Relaxed structures: CaPdGa2Si

In CaPdGa2Si, a fraction x of the Ca atoms was replaced by Sr. Every composition used one cell of 10 atoms with 2 of these sites, and the atoms and the lattice relaxed.

CaPdGa2Si (C2), relaxed in r2SCAN (our DFT code) (doubtful: two programs disagree under PBEsol):
{"group": "C2", "cell": {"a": 5.83, "b": 10.659, "c": 4.083, "beta": 134.2}, "sites": [["Ca", "2a", 0, 0.999, 0], ["Ga", "2a", 0, 0.3859, 0], ["Ga", "2b", 0, 0.7485, 0.5], ["Pd", "2b", 0, 0.2372, 0.5], ["Si", "2a", 0, 0.6137, 0]]}

CaPdGa2Si (C2), relaxed in PBEsol (our DFT code) (doubtful: two programs disagree under PBEsol):
{"group": "C2", "cell": {"a": 5.778, "b": 10.646, "c": 4.053, "beta": 134.29}, "sites": [["Ca", "2a", 0, 0.9993, 0], ["Ga", "2a", 0, 0.3863, 0], ["Ga", "2b", 0, 0.7484, 0.5], ["Pd", "2b", 0, 0.2373, 0.5], ["Si", "2a", 0, 0.613, 0]]}

CaPdGa2Si (C2), relaxed in MS-PBEl (VASP):
{"group": "C2", "cell": {"a": 5.849, "b": 10.673, "c": 4.105, "beta": 134.18}, "sites": [["Ca", "2a", 0, 0.9975, 0], ["Ga", "2a", 0, 0.3858, 0], ["Ga", "2b", 0, 0.7488, 0.5], ["Pd", "2b", 0, 0.2375, 0.5], ["Si", "2a", 0, 0.6147, 0]]}

CaPdGa2Si (C2), relaxed in r2SCAN+SOC (our DFT code):
{"group": "C2", "cell": {"a": 5.828, "b": 10.657, "c": 4.083, "beta": 134.2}, "sites": [["Ca", "2a", 0, 0.999, 0], ["Ga", "2a", 0, 0.3859, 0], ["Ga", "2b", 0, 0.7486, 0.5], ["Pd", "2b", 0, 0.2372, 0.5], ["Si", "2a", 0, 0.6137, 0]]}

CaPdGa2Si (C2), relaxed in HISS (our DFT code):
{"group": "C2", "cell": {"a": 5.829, "b": 10.656, "c": 4.065, "beta": 133.92}, "sites": [["Ca", "2a", 0, 0.9999, 0], ["Ga", "2a", 0, 0.3863, 0], ["Ga", "2b", 0, 0.7479, 0.5], ["Pd", "2b", 0, 0.2366, 0.5], ["Si", "2a", 0, 0.6137, 0]]}

CaPdGa2Si (C2), relaxed in HSE06 (our DFT code):
{"group": "C2", "cell": {"a": 5.842, "b": 10.712, "c": 4.078, "beta": 134.0}, "sites": [["Ca", "2a", 0, 0, 0], ["Ga", "2a", 0, 0.3862, 0], ["Ga", "2b", 0, 0.748, 0.5], ["Pd", "2b", 0, 0.2365, 0.5], ["Si", "2a", 0, 0.6136, 0]]}

CaPdGa2Si (C2), relaxed in vdW-DF-C09 (SIESTA):
{"group": "C2", "cell": {"a": 5.817, "b": 10.698, "c": 4.069, "beta": 134.15}, "sites": [["Ca", "2a", 0, 0.9994, 0], ["Ga", "2a", 0, 0.3865, 0], ["Ga", "2b", 0, 0.7492, 0.5], ["Pd", "2b", 0, 0.2366, 0.5], ["Si", "2a", 0, 0.6125, 0]]}

SrCaPd2Ga4Si2 (C2), relaxed in PBEsol (our DFT code):
{"group": "C2", "cell": {"a": 5.871, "b": 10.638, "c": 5.89, "beta": 91.1}, "sites": [["Ca", "2b", 0, 0.5015, 0.5], ["Ga", "2a", 0, 0.6174, 0], ["Ga", "2b", 0, 0.1137, 0.5], ["Ga", "4c", 0.2483, 0.2517, 0.2526], ["Pd", "4c", 0.2463, 0.2623, 0.7457], ["Si", "2a", 0, 0.3851, 0], ["Si", "2b", 0, 0.8841, 0.5], ["Sr", "2a", 0, 0.0016, 0]]}

SrCaPd2Ga4Si2 (C2), relaxed in MS-PBEl (VASP) (doubtful: this method may have relaxed the cell to another structure than the given one):
{"group": "C2", "cell": {"a": 6.05, "b": 10.652, "c": 5.914, "beta": 91.07}, "sites": [["Ca", "2b", 0, 0.5089, 0.5], ["Ga", "2a", 0, 0.6283, 0], ["Ga", "2b", 0, 0.1063, 0.5], ["Ga", "4c", 0.2221, 0.2509, 0.2499], ["Pd", "4c", 0.2324, 0.2625, 0.7423], ["Si", "2a", 0, 0.3931, 0], ["Si", "2b", 0, 0.8719, 0.5], ["Sr", "2a", 0, 0.9962, 0]]}

SrCaPd2Ga4Si2 (C2), relaxed in r2SCAN+SOC (our DFT code):
{"group": "C2", "cell": {"a": 5.925, "b": 10.667, "c": 5.946, "beta": 91.28}, "sites": [["Ca", "2b", 0, 0.5019, 0.5], ["Ga", "2a", 0, 0.618, 0], ["Ga", "2b", 0, 0.1141, 0.5], ["Ga", "4c", 0.2484, 0.2515, 0.2532], ["Pd", "4c", 0.2459, 0.2625, 0.7449], ["Si", "2a", 0, 0.3841, 0], ["Si", "2b", 0, 0.8836, 0.5], ["Sr", "2a", 0, 0.0018, 0]]}

SrCaPd2Ga4Si2 (C2), relaxed in HISS (our DFT code):
{"group": "C2", "cell": {"a": 5.919, "b": 10.667, "c": 5.936, "beta": 91.79}, "sites": [["Ca", "2b", 0, 0.5008, 0.5], ["Ga", "2a", 0, 0.6172, 0], ["Ga", "2b", 0, 0.1136, 0.5], ["Ga", "4c", 0.2486, 0.2522, 0.2524], ["Pd", "4c", 0.2455, 0.263, 0.745], ["Si", "2a", 0, 0.3845, 0], ["Si", "2b", 0, 0.8838, 0.5], ["Sr", "2a", 0, 0.0011, 0]]}

SrCaPd2Ga4Si2 (C2), relaxed in HSE06 (our DFT code):
{"group": "C2", "cell": {"a": 5.935, "b": 10.719, "c": 5.952, "beta": 91.65}, "sites": [["Ca", "2b", 0, 0.5008, 0.5], ["Ga", "2a", 0, 0.6175, 0], ["Ga", "2b", 0, 0.1136, 0.5], ["Ga", "4c", 0.2483, 0.252, 0.2526], ["Pd", "4c", 0.2455, 0.2631, 0.7449], ["Si", "2a", 0, 0.3846, 0], ["Si", "2b", 0, 0.8837, 0.5], ["Sr", "2a", 0, 0.0009, 0]]}

SrCaPd2Ga4Si2 (C2), relaxed in vdW-DF-C09 (SIESTA):
{"group": "C2", "cell": {"a": 5.918, "b": 10.681, "c": 5.929, "beta": 91.35}, "sites": [["Ca", "2b", 0, 0.5013, 0.5], ["Ga", "2a", 0, 0.6175, 0], ["Ga", "2b", 0, 0.1134, 0.5], ["Ga", "4c", 0.248, 0.251, 0.2524], ["Pd", "4c", 0.2457, 0.2627, 0.7457], ["Si", "2a", 0, 0.3859, 0], ["Si", "2b", 0, 0.8844, 0.5], ["Sr", "2a", 0, 0.0015, 0]]}

SrPdGa2Si (C2), relaxed in r2SCAN (our DFT code):
{"group": "C2", "cell": {"a": 6.018, "b": 10.7, "c": 4.21, "beta": 134.39}, "sites": [["Ga", "2a", 0, 0.3819, 0], ["Ga", "2b", 0, 0.7485, 0.5], ["Pd", "2b", 0, 0.238, 0.5], ["Si", "2a", 0, 0.6183, 0], ["Sr", "2a", 0, 0.9976, 0]]}

SrPdGa2Si (C2), relaxed in PBEsol (our DFT code):
{"group": "C2", "cell": {"a": 5.955, "b": 10.659, "c": 4.174, "beta": 134.45}, "sites": [["Ga", "2a", 0, 0.3826, 0], ["Ga", "2b", 0, 0.7483, 0.5], ["Pd", "2b", 0, 0.2381, 0.5], ["Si", "2a", 0, 0.6175, 0], ["Sr", "2a", 0, 0.9978, 0]]}

SrPdGa2Si (C2), relaxed in r2SCAN+SOC (our DFT code):
{"group": "C2", "cell": {"a": 6.016, "b": 10.701, "c": 4.209, "beta": 134.39}, "sites": [["Ga", "2a", 0, 0.3819, 0], ["Ga", "2b", 0, 0.7485, 0.5], ["Pd", "2b", 0, 0.238, 0.5], ["Si", "2a", 0, 0.6183, 0], ["Sr", "2a", 0, 0.9975, 0]]}

SrPdGa2Si (C2), relaxed in HISS (our DFT code):
{"group": "C2", "cell": {"a": 5.999, "b": 10.697, "c": 4.178, "beta": 134.11}, "sites": [["Ga", "2a", 0, 0.6171, 0], ["Ga", "2b", 0, 0.2523, 0.5], ["Pd", "2b", 0, 0.7624, 0.5], ["Si", "2a", 0, 0.3823, 0], ["Sr", "2a", 0, 0.0016, 0]]}

SrPdGa2Si (C2), relaxed in HSE06 (our DFT code):
{"group": "C2", "cell": {"a": 6.019, "b": 10.748, "c": 4.197, "beta": 134.19}, "sites": [["Ga", "2a", 0, 0.6173, 0], ["Ga", "2b", 0, 0.2521, 0.5], ["Pd", "2b", 0, 0.7625, 0.5], ["Si", "2a", 0, 0.3822, 0], ["Sr", "2a", 0, 0.0016, 0]]}
